Relaxed structures: ZrO2

Films of ZrO2 with (010) faces were cut to different thicknesses. Each has the bulk's composition, and bare surfaces. The in-plane lattice was held at the bulk's, and all atoms relaxed.

ZrO2 (Pnma), relaxed in PBEsol (VASP):
{"group": "Pnma", "cell": {"a": 7.647, "b": 3.428, "c": 5.398}, "sites": [["O", "4c", 0.1101, 0.25, 0.1085], ["O", "4c", 0.1426, 0.25, 0.6303], ["Zr", "4c", 0.1697, 0.75, 0.8563]]}

The (010) surface of ZrO2 (Pnma), 3.4 Å film, relaxed in PBEsol (VASP):
12
Lattice="5.3981 0 0 0 7.6471 0 0 0 14.7123" pbc="T T F"
O 2.488 3.594 6.083
O 0.211 7.417 6.083
O 4.937 2.663 6.91
O 3.16 6.486 6.91
Zr 4.158 0.764 7.123
Zr 3.939 4.588 7.123
Zr 1.459 3.06 7.589
Zr 1.24 6.883 7.589
O 2.238 1.161 7.802
O 0.461 4.984 7.802
O 5.187 0.23 8.629
O 2.91 4.054 8.629

The (010) surface of ZrO2 (Pnma), 5.1 Å film, relaxed in PBEsol (VASP):
18
Lattice="5.3981 0 0 0 7.6471 0 0 0 16.4246" pbc="T T F"
O 3.543 3.142 6.167
O 4.554 6.965 6.167
O 0.775 2.479 6.507
O 1.924 6.303 6.507
Zr 4.573 1.34 6.55
Zr 3.524 5.164 6.55
O 0.398 0.729 8.212
O 3.338 1.263 8.212
Zr 1.786 2.57 8.212
O 2.301 4.552 8.212
O 4.759 5.087 8.212
Zr 0.913 6.393 8.212
Zr 4.573 1.34 9.875
O 0.775 2.479 9.917
Zr 3.524 5.164 9.875
O 1.924 6.303 9.917
O 3.543 3.142 10.258
O 4.554 6.965 10.258

The (010) surface of ZrO2 (Pnma), 6.8 Å film, relaxed in PBEsol (VASP):
24
Lattice="5.3981 0 0 0 7.6471 0 0 0 18.1369" pbc="T T F"
O 0.618 2.54 6.431
O 3.326 2.969 6.449
O 2.082 6.364 6.431
O 4.771 6.793 6.449
Zr 4.59 1.215 6.723
Zr 3.507 5.039 6.723
Zr 1.854 2.525 8.007
Zr 0.845 6.349 8.007
O 0.566 0.781 8.21
O 2.134 4.604 8.21
O 3.353 1.104 8.303
O 4.744 4.928 8.303
O 0.654 2.719 9.834
O 2.045 6.543 9.834
O 3.265 3.043 9.927
O 4.833 6.866 9.927
Zr 4.553 1.298 10.13
Zr 3.544 5.122 10.13
Zr 1.891 2.608 11.414
Zr 0.808 6.432 11.414
O 0.627 0.854 11.687
O 3.317 1.283 11.706
O 2.072 4.678 11.687
O 4.781 5.107 11.706
